Relaxed structures: LaZnSi

One point defect at a time was put into LaZnSi: Zn vacancy; La vacancy; Zn interstitial. The perfect cell has 24 atoms. Its lattice was held, and the atoms relaxed.

LaZnSi (P63/mmc), relaxed in r2SCAN+SOC:
{"group": "P6_3/mmc", "cell": {"a": 4.201, "c": 8.844}, "sites": [["La", "2a", 0, 0, 0], ["Si", "2c", "1/3", "2/3", 0.25], ["Zn", "2d", "1/3", "2/3", 0.75]]}

A neutral Zn vacancy in LaZnSi (P63/mmc), 24-atom cell, relaxed in r2SCAN:
{"group": "P-6m2", "cell": {"a": 8.402, "c": 8.846}, "sites": [["La", "2h", "1/3", "2/3", 0.2493], ["La", "6n", 0.3269, 0.1634, 0.2424], ["Si", "1b", 0, 0, 0.5], ["Si", "1e", "2/3", "1/3", 0], ["Si", "3j", 0.1664, 0.3327, 0], ["Si", "3k", 0.5012, 0.0024, 0.5], ["Zn", "1f", "2/3", "1/3", 0.5], ["Zn", "3j", 0.0045, 0.5023, 0], ["Zn", "3k", 0.1663, 0.3325, 0.5]]}

A neutral Zn vacancy in LaZnSi (P63/mmc), 24-atom cell, relaxed in PBEsol:
{"group": "P-6m2", "cell": {"a": 8.348, "c": 8.638}, "sites": [["La", "2h", "1/3", "2/3", 0.2503], ["La", "6n", 0.3274, 0.1637, 0.2433], ["Si", "1b", 0, 0, 0.5], ["Si", "1e", "2/3", "1/3", 0], ["Si", "3j", 0.1655, 0.331, 0], ["Si", "3k", 0.5012, 0.0023, 0.5], ["Zn", "1f", "2/3", "1/3", 0.5], ["Zn", "3j", 0.0045, 0.5022, 0], ["Zn", "3k", 0.1663, 0.3327, 0.5]]}

A neutral Zn vacancy in LaZnSi (P63/mmc), 24-atom cell, relaxed in r2SCAN+SOC:
{"group": "P-6m2", "cell": {"a": 8.402, "c": 8.844}, "sites": [["La", "2h", "1/3", "2/3", 0.2493], ["La", "6n", 0.3269, 0.1635, 0.2425], ["Si", "1b", 0, 0, 0.5], ["Si", "1e", "2/3", "1/3", 0], ["Si", "3j", 0.1664, 0.3327, 0], ["Si", "3k", 0.5012, 0.0024, 0.5], ["Zn", "1f", "2/3", "1/3", 0.5], ["Zn", "3j", 0.0045, 0.5022, 0], ["Zn", "3k", 0.1663, 0.3325, 0.5]]}

A neutral La vacancy in LaZnSi (P63/mmc), 24-atom cell, relaxed in r2SCAN:
{"group": "P-3m1", "cell": {"a": 8.402, "c": 8.846}, "sites": [["La", "1b", 0, 0, 0.5], ["La", "3e", 0, 0.5, 0], ["La", "3f", 0, 0.5, 0.5], ["Si", "2d", "1/3", "2/3", 0.239], ["Si", "6i", 0.1686, 0.3373, 0.7418], ["Zn", "2d", "1/3", "2/3", 0.7495], ["Zn", "6i", 0.1633, 0.3266, 0.2506]]}

A neutral La vacancy in LaZnSi (P63/mmc), 24-atom cell, relaxed in PBEsol:
{"group": "P-3m1", "cell": {"a": 8.348, "c": 8.638}, "sites": [["La", "1b", 0, 0, 0.5], ["La", "3e", 0, 0.5, 0], ["La", "3f", 0, 0.5, 0.5], ["Si", "2d", "1/3", "2/3", 0.2395], ["Si", "6i", 0.1687, 0.3374, 0.7418], ["Zn", "2d", "1/3", "2/3", 0.7484], ["Zn", "6i", 0.1634, 0.3268, 0.2489]]}

A neutral La vacancy in LaZnSi (P63/mmc), 24-atom cell, relaxed in r2SCAN+SOC:
{"group": "P-3m1", "cell": {"a": 8.402, "c": 8.844}, "sites": [["La", "1b", 0, 0, 0.5], ["La", "3e", 0, 0.5, 0], ["La", "3f", 0, 0.5, 0.5], ["Si", "2d", "1/3", "2/3", 0.239], ["Si", "6i", 0.1686, 0.3372, 0.7418], ["Zn", "2d", "1/3", "2/3", 0.7495], ["Zn", "6i", 0.1633, 0.3267, 0.2506]]}

A neutral Zn interstitial in LaZnSi (P63/mmc), 24-atom cell, relaxed in r2SCAN:
{"group": "P3m1", "cell": {"a": 8.402, "c": 8.846}, "sites": [["La", "1b", "1/3", "2/3", 0.4985], ["La", "1b", "1/3", "2/3", 0.9858], ["La", "3d", 0.3402, 0.1701, 0.0032], ["La", "3d", 0.3694, 0.1847, 0.4901], ["Si", "1a", 0, 0, 0.819], ["Si", "1c", "2/3", "1/3", 0.2362], ["Si", "3d", 0.168, 0.3359, 0.24], ["Si", "3d", 0.5003, 0.0006, 0.7449], ["Zn", "1a", 0, 0, 0.2658], ["Zn", "1a", 0, 0, 0.5591], ["Zn", "1c", "2/3", "1/3", 0.7614], ["Zn", "3d", 0.0068, 0.5034, 0.2423], ["Zn", "3d", 0.1613, 0.3227, 0.7376]]}

A neutral Zn interstitial in LaZnSi (P63/mmc), 24-atom cell, relaxed in PBEsol:
{"group": "P3m1", "cell": {"a": 8.348, "c": 8.638}, "sites": [["La", "1b", "1/3", "2/3", 0.4996], ["La", "1b", "1/3", "2/3", 0.9864], ["La", "3d", 0.3394, 0.1697, 0.0035], ["La", "3d", 0.3709, 0.1854, 0.4912], ["Si", "1a", 0, 0, 0.8173], ["Si", "1c", "2/3", "1/3", 0.2346], ["Si", "3d", 0.0001, 0.5001, 0.7462], ["Si", "3d", 0.1676, 0.3352, 0.2424], ["Zn", "1a", 0, 0, 0.2567], ["Zn", "1a", 0, 0, 0.55], ["Zn", "1c", "2/3", "1/3", 0.7636], ["Zn", "3d", 0.0065, 0.5032, 0.2423], ["Zn", "3d", 0.1615, 0.323, 0.7382]]}

A neutral Zn interstitial in LaZnSi (P63/mmc), 24-atom cell, relaxed in r2SCAN+SOC:
{"group": "P3m1", "cell": {"a": 8.402, "c": 8.844}, "sites": [["La", "1b", "1/3", "2/3", 0.4985], ["La", "1b", "1/3", "2/3", 0.9858], ["La", "3d", 0.3403, 0.1701, 0.0032], ["La", "3d", 0.3693, 0.1847, 0.4901], ["Si", "1a", 0, 0, 0.8191], ["Si", "1c", "2/3", "1/3", 0.2362], ["Si", "3d", 0.168, 0.3359, 0.2398], ["Si", "3d", 0.5003, 0.0006, 0.7448], ["Zn", "1a", 0, 0, 0.2659], ["Zn", "1a", 0, 0, 0.5591], ["Zn", "1c", "2/3", "1/3", 0.7614], ["Zn", "3d", 0.0068, 0.5034, 0.2425], ["Zn", "3d", 0.1613, 0.3227, 0.7376]]}
